Relaxed structures: Ga3Al4PAs6

Biaxial strain was applied to Ga3Al4PAs6 in the (100) plane. Positive strain is tensile. Indices refer to the conventional cell of the ordered crystal (Cm). The atoms and the rest of the lattice relaxed, so that the only stress is the imposed one.

Ga3Al4PAs6 (Cm), -2% biaxial strain in the (100) plane, relaxed in PBE (VASP):
{"group": "Cm", "cell": {"a": 13.511, "b": 3.955, "c": 11.856, "beta": 95.31}, "sites": [["Al", "2a", 0.0714, 0.5, 0.2833], ["Al", "2a", 0.1418, 0, 0.5713], ["Al", "2a", 0.2208, 0.5, 0.8554], ["Al", "2a", 0.3576, 0.5, 0.4305], ["As", "2a", 0.034, 0, 0.3927], ["As", "2a", 0.106, 0.5, 0.6813], ["As", "2a", 0.1792, 0, 0.9622], ["As", "2a", 0.2493, 0.5, 0.2524], ["As", "2a", 0.3201, 0, 0.5399], ["As", "2a", 0.4636, 0, 0.1045], ["Ga", "2a", 0.2861, 0, 0.1416], ["Ga", "2a", 0.4283, 0, 0.7199], ["Ga", "2a", 0.4991, 0.5, 0.9932], ["P", "2a", 0.3927, 0.5, 0.8218]]}

Ga3Al4PAs6 (Cm), -1% biaxial strain in the (100) plane, relaxed in PBE (VASP):
{"group": "Cm", "cell": {"a": 13.441, "b": 3.995, "c": 11.977, "beta": 95.54}, "sites": [["Al", "2a", 0.071, 0.5, 0.2837], ["Al", "2a", 0.1415, 0, 0.5717], ["Al", "2a", 0.2203, 0.5, 0.8559], ["Al", "2a", 0.3573, 0.5, 0.4308], ["As", "2a", 0.0345, 0, 0.3923], ["As", "2a", 0.1065, 0.5, 0.6809], ["As", "2a", 0.1795, 0, 0.9619], ["As", "2a", 0.2497, 0.5, 0.2519], ["As", "2a", 0.3206, 0, 0.5395], ["As", "2a", 0.464, 0, 0.1042], ["Ga", "2a", 0.2857, 0, 0.142], ["Ga", "2a", 0.428, 0, 0.7202], ["Ga", "2a", 0.4987, 0.5, 0.9935], ["P", "2a", 0.3929, 0.5, 0.8215]]}

Ga3Al4PAs6 (Cm), +1% biaxial strain in the (100) plane, relaxed in PBE (VASP):
{"group": "Cm", "cell": {"a": 13.315, "b": 4.076, "c": 12.219, "beta": 95.9}, "sites": [["Al", "2a", 0.0702, 0.5, 0.2844], ["Al", "2a", 0.1408, 0, 0.5723], ["Al", "2a", 0.2194, 0.5, 0.8565], ["Al", "2a", 0.3565, 0.5, 0.4313], ["As", "2a", 0.0353, 0, 0.3918], ["As", "2a", 0.1074, 0.5, 0.6801], ["As", "2a", 0.1803, 0, 0.9614], ["As", "2a", 0.2503, 0.5, 0.2512], ["As", "2a", 0.3214, 0, 0.5387], ["As", "2a", 0.4648, 0, 0.1037], ["Ga", "2a", 0.2851, 0, 0.1426], ["Ga", "2a", 0.4274, 0, 0.7208], ["Ga", "2a", 0.498, 0.5, 0.9941], ["P", "2a", 0.3932, 0.5, 0.8211]]}

Ga3Al4PAs6 (Cm), +2% biaxial strain in the (100) plane, relaxed in PBE (VASP):
{"group": "Cm", "cell": {"a": 13.257, "b": 4.116, "c": 12.34, "beta": 96.04}, "sites": [["Al", "2a", 0.0698, 0.5, 0.2848], ["Al", "2a", 0.1405, 0, 0.5725], ["Al", "2a", 0.219, 0.5, 0.8568], ["Al", "2a", 0.3561, 0.5, 0.4315], ["As", "2a", 0.0357, 0, 0.3916], ["As", "2a", 0.1078, 0.5, 0.6798], ["As", "2a", 0.1806, 0, 0.9612], ["As", "2a", 0.2506, 0.5, 0.2509], ["As", "2a", 0.3217, 0, 0.5384], ["As", "2a", 0.4652, 0, 0.1035], ["Ga", "2a", 0.2848, 0, 0.1428], ["Ga", "2a", 0.4272, 0, 0.7209], ["Ga", "2a", 0.4977, 0.5, 0.9943], ["P", "2a", 0.3933, 0.5, 0.821]]}

Ga3Al4PAs6 (Cm), +2% biaxial strain in the (100) plane, other dimensions held, relaxed in PBE (VASP):
{"group": "Cm", "cell": {"a": 13.379, "b": 4.116, "c": 12.34, "beta": 95.85}, "sites": [["Al", "2a", 0.07, 0.5, 0.2846], ["Al", "2a", 0.1407, 0, 0.5723], ["Al", "2a", 0.2193, 0.5, 0.8566], ["Al", "2a", 0.3563, 0.5, 0.4312], ["As", "2a", 0.0354, 0, 0.3919], ["As", "2a", 0.1077, 0.5, 0.68], ["As", "2a", 0.1804, 0, 0.9613], ["As", "2a", 0.2503, 0.5, 0.2511], ["As", "2a", 0.3214, 0, 0.5385], ["As", "2a", 0.4649, 0, 0.1038], ["Ga", "2a", 0.285, 0, 0.1425], ["Ga", "2a", 0.4274, 0, 0.7207], ["Ga", "2a", 0.4979, 0.5, 0.9942], ["P", "2a", 0.3932, 0.5, 0.8212]]}
